Monoclinic BaSrNi2Zn2Si2Ge2 from first principles

This crystal was derived from SrNiZnGe2 (I-4m2) by replacing 50% of the Sr by Ba in an ordered pattern, then making a 2 + 2 superlattice of Ge and Si (001) planes ({110} on the underlying tetragonal axes).

Method
Our DFT code relaxed the cell in r2SCAN, with our DFT code's soft PAW datasets, plane waves to 500 eV, Gaussian smearing of 0.1 eV. A copy was also relaxed with the hybrid HSE06 (our DFT code) and PBEsol (our DFT code).

Computing times, on virtual CPUs of a shared AMD EPYC server
Method | k-points | One run
r2SCAN (our DFT code) | 6×6×3 | 3.2 min on 2 CPUs
r2SCAN (VASP) | 6×6×3 | not given
PBEsol (our DFT code) | 6×6×3 | 3.9 min on 1 CPU
HSE06 (our DFT code) | 6×6×3 | 4.1 min on 16 CPUs
One run is the wall time to compute the 20-atom cell from scratch, at fixed geometry with those k-points, plus any analysis of its bands, orbitals and charges, which differs between methods.

The properties listed below are for a state with no moment on Ni. HSE06 tends to make a metal's bands too wide and its moments too large, so a GGA is often nearer to measurement. The density of states is a broadened average over interpolated bands, and can be 20% or more from the value at the Fermi level itself.

Properties
Method | Formation energy (eV/atom) | Volume per atom (Å³) | Density of states within 0.4 eV of E_F (states/eV per atom)
r2SCAN | −0.391 | 18.81 | 0.47
HSE06 | −0.361 | 18.84 | 0.35
PBEsol | −0.419 | 18.25 | 0.49

It has no band gap in r2SCAN. It has none in HSE06 either.

Stability
At 0 K, the machine-learned potential PET-OMat-S finds no imaginary vibration in a supercell of 80 atoms.

Structure
data_BaSrNi2Zn2Si2Ge2
_symmetry_space_group_name_H-M 'P2'
_symmetry_Int_Tables_number 3
_cell_length_a 5.99
_cell_length_b 12.08
_cell_length_c 5.993
_cell_angle_alpha 90
_cell_angle_beta 119.86
_cell_angle_gamma 90
loop_
_atom_site_label
_atom_site_fract_x
_atom_site_fract_y
_atom_site_fract_z
Ni1 0.5 0.1437 0
Ni2 0.5 0.6115 0
Ni3 0 0.3713 0.5
Ni4 0 0.8722 0.5
Zn1 0 0.1395 0.5
Zn2 0 0.6171 0.5
Zn3 0.5 0.3727 0
Zn4 0.5 0.872 0
Si1 0.8755 0.2532 0.123
Ge1 0.13 0.7466 0.869
Ge2 0.3645 0.004 0.6343
Si2 0.3729 0.4963 0.6267
Ba1 0 0.0008 0
Ba2 0 0.4994 0
Sr1 0.5 0.2511 0.5
Sr2 0.5 0.7484 0.5